Relaxed structures: Ga2Al2AsSb3

In Ga2Al2AsSb3, one As atom in 4 (next to 1 Al and 3 Ga) was replaced by S or Te. All runs used one cell of 32 atoms, in which the atoms and the lattice relaxed.

Ga2Al2AsSb3 (Pm), relaxed in r2SCAN+D3(BJ)-ATM:
{"group": "Pm", "cell": {"a": 8.561, "b": 4.255, "c": 11.947, "beta": 90.02}, "sites": [["Al", "1a", 0.2483, 0, 0.2327], ["Al", "1a", 0.7646, 0, 0.7629], ["Al", "1b", 0.0006, 0.5, 0.4982], ["Al", "1b", 0.4993, 0.5, 0.502], ["As", "1a", 0.0057, 0, 0.8804], ["As", "1b", 0.2454, 0.5, 0.1202], ["Ga", "1a", 0.2391, 0, 0.758], ["Ga", "1a", 0.7515, 0, 0.247], ["Ga", "1b", 0.0104, 0.5, 0.995], ["Ga", "1b", 0.4865, 0.5, 0.0061], ["Sb", "1a", 0.0041, 0, 0.3689], ["Sb", "1a", 0.4963, 0, 0.3694], ["Sb", "1a", 0.4965, 0, 0.8792], ["Sb", "1b", 0.2464, 0.5, 0.6296], ["Sb", "1b", 0.7514, 0.5, 0.1197], ["Sb", "1b", 0.7537, 0.5, 0.6307]]}

S substituting for As (next to 1 Al and 3 Ga) in Ga2Al2AsSb3 (Pm), 1 in 4, relaxed in r2SCAN:
32
Lattice="0 8.612 0 8.6005 0 0.0071 -0.01 -4.306 -11.9058" pbc="T T T"
Ga 0.068 0.047 -11.798
Ga 0.068 4.259 -11.798
S 0.008 -2.153 -10.471
Sb 4.29 -2.153 -10.494
As 0.036 2.153 -10.454
Sb 4.264 2.153 -10.472
Al 6.619 -2.153 -9.135
Al 6.559 2.153 -9.067
Ga 2.079 -2.153 -9.025
Ga 2.057 2.153 -9.017
Sb 2.102 0 -7.503
Sb 6.489 -0.023 -7.533
Sb 2.102 4.306 -7.503
Sb 6.489 4.329 -7.533
Al 4.291 -0.03 -5.988
Al 4.291 4.336 -5.988
Al -0.004 -0.007 -5.926
Al -0.004 4.313 -5.926
Sb 0.027 2.153 -4.406
Sb 4.265 2.153 -4.435
Sb 0.028 6.459 -4.386
Sb 4.259 6.459 -4.375
Ga 6.452 2.153 -2.944
Ga 6.466 6.459 -2.904
Al 2.132 2.153 -2.781
Al 2.114 6.459 -2.743
As 2.097 0.016 -1.415
Sb 6.469 0.016 -1.409
As 2.097 4.29 -1.415
Sb 6.469 4.29 -1.409
Ga 4.184 -0.006 -0.077
Ga 4.184 4.312 -0.077

S substituting for As (next to 1 Al and 3 Ga) in Ga2Al2AsSb3 (Pm), 1 in 4, relaxed in PBEsol:
32
Lattice="0 8.5748 0 8.6086 0 0.005 -0.0071 -4.2874 -11.8301" pbc="T T T"
Ga 0.065 0.039 -11.736
Ga 0.065 4.248 -11.736
S 0.022 -2.144 -10.413
Sb 4.297 -2.144 -10.42
As 0.043 2.144 -10.384
Sb 4.271 2.144 -10.4
Al 6.633 -2.144 -9.096
Ga 2.076 -2.144 -8.981
Ga 2.066 2.144 -8.955
Al 6.568 2.144 -9.014
Sb 2.106 -0.006 -7.453
Sb 6.496 -0.028 -7.489
Sb 2.106 4.294 -7.453
Sb 6.496 4.315 -7.489
Al 4.297 -0.04 -5.955
Al 4.297 4.327 -5.955
Al 8.604 -0.009 -5.886
Al 8.604 4.296 -5.886
Sb 0.029 2.144 -4.375
Sb 4.272 2.144 -4.416
Sb 0.031 6.431 -4.35
Sb 4.271 6.431 -4.329
Ga 6.457 2.144 -2.936
Ga 6.482 6.431 -2.875
Al 2.141 2.144 -2.772
Al 2.118 6.431 -2.72
As 2.097 0.02 -1.403
Sb 6.466 0.023 -1.393
As 2.097 4.268 -1.403
Sb 6.466 4.264 -1.393
Ga 4.183 -0.005 -0.075
Ga 4.183 4.292 -0.075

S substituting for As (next to 1 Al and 3 Ga) in Ga2Al2AsSb3 (Pm), 1 in 4, relaxed in r2SCAN+D3(BJ)-ATM:
32
Lattice="0 8.583 0 8.5628 0 0.0072 -0.0101 -4.2915 -11.838" pbc="T T T"
Ga 0.071 0.045 -11.723
Ga 0.071 4.247 -11.723
S 0.015 -2.146 -10.419
Sb 4.27 -2.146 -10.435
As 0.038 2.146 -10.399
Sb 4.245 2.146 -10.413
Al 6.592 -2.146 -9.088
Ga 2.066 -2.146 -8.977
Ga 2.048 2.146 -8.965
Al 6.531 2.146 -9.019
Sb 2.092 -0.002 -7.463
Sb 6.46 -0.024 -7.493
Sb 2.092 4.293 -7.463
Sb 6.46 4.315 -7.493
Al 4.272 -0.033 -5.953
Al 4.272 4.324 -5.953
Al 8.556 -0.008 -5.885
Al 8.556 4.299 -5.885
Sb 0.027 2.146 -4.382
Sb 4.246 2.146 -4.412
Sb 0.027 6.437 -4.36
Sb 4.24 6.437 -4.344
Ga 6.424 2.146 -2.926
Ga 6.439 6.437 -2.88
Al 2.122 2.146 -2.764
Al 2.102 6.437 -2.722
As 2.085 0.017 -1.408
Sb 6.444 0.018 -1.396
As 2.085 4.275 -1.408
Sb 6.444 4.273 -1.396
Ga 4.164 -0.006 -0.078
Ga 4.164 4.297 -0.078

Te substituting for As (next to 1 Al and 3 Ga) in Ga2Al2AsSb3 (Pm), 1 in 4, relaxed in r2SCAN:
32
Lattice="0 8.6051 0 8.7318 0 0.0061 -0.0087 -4.3025 -11.9952" pbc="T T T"
Te 0.025 -2.151 -10.554
Sb 4.336 -2.151 -10.58
As 0.035 2.151 -10.524
Sb 4.335 2.151 -10.539
Al 6.651 2.151 -9.164
Ga 2.099 2.151 -9.103
Ga 2.259 -2.151 -8.956
Al 6.506 -2.151 -9.036
Sb 2.159 0.038 -7.505
Sb 6.567 0.033 -7.53
Sb 2.159 4.264 -7.505
Sb 6.567 4.27 -7.53
Al 0.001 -0.004 -5.966
Al 4.354 0.028 -5.993
Al 0.001 4.307 -5.966
Al 4.354 4.275 -5.993
Sb 4.33 6.454 -4.456
Sb 0.034 2.151 -4.419
Sb 4.339 2.151 -4.382
Sb 0.028 6.454 -4.417
Ga 6.537 6.454 -2.988
Ga 6.575 2.151 -2.948
Al 2.161 2.151 -2.799
Al 2.186 6.454 -2.837
As 2.169 -0.016 -1.468
As 2.169 4.319 -1.468
Sb 6.532 -0.014 -1.446
Sb 6.532 4.316 -1.446
Ga 4.248 -0.024 -0.088
Ga 4.248 4.327 -0.088
Ga 0.081 4.493 -0.082
Ga 0.081 8.414 -0.082

Te substituting for As (next to 1 Al and 3 Ga) in Ga2Al2AsSb3 (Pm), 1 in 4, relaxed in PBEsol:
32
Lattice="0 8.5712 0 8.7282 0 0.0058 -0.0083 -4.2856 -11.9374" pbc="T T T"
Te 0.029 -2.143 -10.505
Sb 4.334 -2.143 -10.53
As 0.043 2.143 -10.473
Sb 4.333 2.143 -10.485
Ga 2.101 2.143 -9.057
Al 6.651 2.143 -9.127
Al 6.505 -2.143 -8.998
Ga 2.257 -2.143 -8.916
Sb 2.157 0.039 -7.465
Sb 6.564 0.035 -7.493
Sb 2.157 4.247 -7.465
Sb 6.564 4.251 -7.493
Al 4.355 0.027 -5.968
Al 4.355 4.259 -5.968
Al -0.001 -0.007 -5.938
Al -0.001 4.292 -5.938
Sb 0.036 2.143 -4.396
Sb 4.342 2.143 -4.358
Sb 0.026 6.428 -4.387
Sb 4.331 6.428 -4.431
Ga 6.534 6.428 -2.97
Ga 6.576 2.143 -2.938
Al 2.162 2.143 -2.791
Al 2.186 6.428 -2.824
As 2.166 -0.013 -1.46
As 2.166 4.299 -1.46
Sb 6.526 -0.01 -1.433
Sb 6.526 4.296 -1.433
Ga 4.242 -0.024 -0.09
Ga 4.242 4.31 -0.09
Ga 0.079 4.47 -0.087
Ga 0.079 8.386 -0.087

Te substituting for As (next to 1 Al and 3 Ga) in Ga2Al2AsSb3 (Pm), 1 in 4, relaxed in r2SCAN+D3(BJ)-ATM:
32
Lattice="0 8.5693 0 8.6981 0 0.0074 -0.0105 -4.2846 -11.9345" pbc="T T T"
Te 0.027 -2.142 -10.504
Sb 4.317 -2.142 -10.528
As 0.035 2.142 -10.472
Sb 4.316 2.142 -10.484
Ga 2.089 2.142 -9.058
Al 6.624 2.142 -9.121
Al 6.481 -2.142 -8.993
Ga 2.249 -2.142 -8.911
Sb 2.149 0.038 -7.466
Sb 6.54 0.033 -7.492
Sb 2.149 4.246 -7.466
Sb 6.54 4.251 -7.492
Al 4.337 0.029 -5.963
Al 4.337 4.256 -5.963
Al -0.001 -0.004 -5.936
Al -0.001 4.289 -5.936
Sb 0.034 2.142 -4.395
Sb 4.323 2.142 -4.356
Sb 0.027 6.427 -4.393
Sb 4.311 6.427 -4.434
Ga 6.51 6.427 -2.973
Ga 6.55 2.142 -2.929
Al 2.152 2.142 -2.782
Al 2.176 6.427 -2.821
As 2.159 -0.017 -1.461
As 2.159 4.301 -1.461
Sb 6.508 -0.015 -1.434
Sb 6.508 4.299 -1.434
Ga 4.229 -0.025 -0.087
Ga 4.229 4.309 -0.087
Ga 0.082 4.475 -0.08
Ga 0.082 8.379 -0.08
